Orthorhombic LaAgGa2Al from first principles

LaAgGa2Al was modelled from LaPtGa2Al (Imm2) by replacing Pt by Ag.

We optimised the atoms and lattice with plane-wave r2SCAN in our DFT code, keeping the symmetry. For comparison we relaxed it with PBEsol (our DFT code).

Computing times, on virtual CPUs of a shared AMD EPYC server
Method | k-points | One run
r2SCAN (our DFT code) | 9×9×9 | 81 s on 1 CPU
PBEsol (our DFT code) | 9×9×9 | 59 s on 1 CPU
SCAN (GPAW) | 9×9×9 | not given
HSE06 (our DFT code) | 7×7×7 | 66 s on 4 CPUs
HISS+SOC (our DFT code) | 7×7×7 | 5.8 min on 12 CPUs
One run is the wall time to compute the 5-atom cell from scratch, at fixed geometry with those k-points, plus any analysis of its bands, orbitals and charges, which differs between methods.

The plasma energy is the unscreened one, from the bands' slopes on the Fermi surface, which was sampled on a fine grid of its own, and not on the k-mesh. It is not the plasmon's energy, which is shifted by transitions between bands. Among metals that have been measured, Drude fits to optical data mostly come within 10% of such values for simple and noble metals. They are up to about 40% lower for transition metals and their compounds, and lower still for strongly correlated ones. The mean over directions is a root mean square. The resistivity is only the part that phonons cause in a perfect, ordered crystal, by the Boltzmann equation with harmonic phonons and no thermal expansion. In tests, half of 74 compounds measured 1.1 to 2 times r2SCAN's value, or 1.2 to 2.1 times PBEsol's, in part from their defects. A quarter measured more, carbides often several times as much, and a few about a third less than was computed. The mean over directions is the inverse of the mean conductivity, and is near a polycrystal's value.

Orthorhombic, Imm2 (No. 44), with a = 4.300 Å, b = 4.337 Å, c = 11.084 Å
Al 2b (0, 1/2, 0.2650)
Ga 2a (0, 0, 0.4068), 2b (1/2, 0, 0.2661)
La 2a (0, 0, 0.0013)
Ag 2a (0, 0, 0.6376)

Property | Method and value
Formation energy (eV/atom) | r2SCAN gives −0.539, PBEsol gives −0.523
Volume per atom (Å³) | r2SCAN gives 20.67, PBEsol gives 20.15
Resistivity from phonons at 300 K (mean over directions), in μΩ cm | r2SCAN gives 22.9, PBEsol gives 21.9
Drude plasma energy (mean over directions), in eV | r2SCAN gives 4.01, PBEsol gives 3.91

It has no band gap in r2SCAN. It has none in HSE06 or HISS+SOC either.

At 0 K, r2SCAN finds no imaginary vibration in a supercell of 135 atoms.